Relaxed structures: Pt5Ag6

Films of Pt5Ag6 were cut with (001) or (100) faces. Each has the bulk's composition, and bare surfaces. Indices refer to the conventional cell of the ordered crystal (C2/m). On the cubic axes of the simpler crystal in which Ag and Pt aren't told apart, (001) is of the type {533} and (100) is of the type {211}. The in-plane lattice was held at the bulk's, and all atoms relaxed.

Pt5Ag6 (C2/m), relaxed in PBEsol:
{"group": "C2/m", "cell": {"a": 18.743, "b": 2.781, "c": 6.875, "beta": 104.19}, "sites": [["Ag", "4i", 0.093, 0, 0.7204], ["Ag", "4i", 0.1355, 0.5, 0.0912], ["Ag", "4i", 0.1815, 0, 0.4582], ["Pt", "2a", 0, 0, 0], ["Pt", "4i", 0.0404, 0.5, 0.3506], ["Pt", "4i", 0.2296, 0.5, 0.8265]]}

The (001) surface of Pt5Ag6 (C2/m), 13.3 Å film, relaxed in r2SCAN:
22
Lattice="2.8016 0 0 -1.4008 9.4809 0 0 0 25.7846" pbc="T T F"
Ag 1.401 5.279 6.539
Pt 0 7.655 7.288
Ag 0 0.633 7.515
Pt 1.401 2.974 8.316
Ag 0 5.368 8.965
Pt 1.401 7.819 9.581
Ag 1.401 0.729 10.093
Pt 0 3.124 10.657
Ag 1.401 5.529 11.425
Pt 0 7.946 11.898
Ag 0 0.994 12.604
Ag 1.401 3.431 13.18
Pt 0 5.96 13.887
Ag 1.401 8.377 14.359
Pt 1.401 1.301 15.128
Ag 0 3.696 15.691
Pt 1.401 6.087 16.204
Ag 0 8.538 16.82
Pt 0 1.452 17.469
Ag 1.401 3.792 18.269
Pt 0 6.251 18.497
Ag 1.401 8.627 19.245

The (001) surface of Pt5Ag6 (C2/m), 13.3 Å film, relaxed in PBEsol:
22
Lattice="2.7813 0 0 -1.3906 9.3716 0 0 0 25.7846" pbc="T T F"
Ag 1.391 5.211 6.6
Pt 0 7.564 7.32
Ag 0 0.614 7.59
Pt 1.391 2.938 8.353
Ag 0 5.307 8.997
Pt 1.391 7.727 9.609
Ag 1.391 0.724 10.124
Pt 0 3.093 10.687
Ag 1.391 5.478 11.429
Pt 0 7.874 11.92
Ag 0 0.981 12.606
Ag 1.391 3.393 13.179
Pt 0 5.872 13.864
Ag 1.391 8.268 14.356
Pt 1.391 1.281 15.097
Ag 0 3.65 15.661
Pt 1.391 6.019 16.175
Ag 0 8.439 16.787
Pt 0 1.436 17.431
Ag 1.391 3.76 18.195
Pt 0 6.182 18.464
Ag 1.391 8.534 19.185

The (100) surface of Pt5Ag6 (C2/m), 9.1 Å film, relaxed in r2SCAN:
11
Lattice="2.8016 0 0 0 6.9406 0 0 0 21.3533" pbc="T T F"
Pt 0 0.02 6.628
Ag 1.401 4.662 7.323
Ag 0 2.314 8.089
Ag 1.401 6.876 9.036
Pt 0 4.499 9.887
Pt 1.401 2.299 10.677
Pt 0 0.098 11.467
Ag 1.401 4.662 12.318
Ag 0 2.284 13.264
Ag 1.401 6.876 14.031
Pt 0 4.577 14.725

The (100) surface of Pt5Ag6 (C2/m), 9.1 Å film, relaxed in PBEsol:
11
Lattice="2.7813 0 0 0 6.8747 0 0 0 21.3533" pbc="T T F"
Pt 0 0.016 6.669
Ag 1.391 4.617 7.367
Ag 0 2.296 8.126
Ag 1.391 6.828 9.051
Pt 0 4.477 9.893
Pt 1.391 2.277 10.677
Pt 0 0.077 11.46
Ag 1.391 4.6 12.302
Ag 0 2.257 13.227
Ag 1.391 6.812 13.987
Pt 0 4.538 14.684
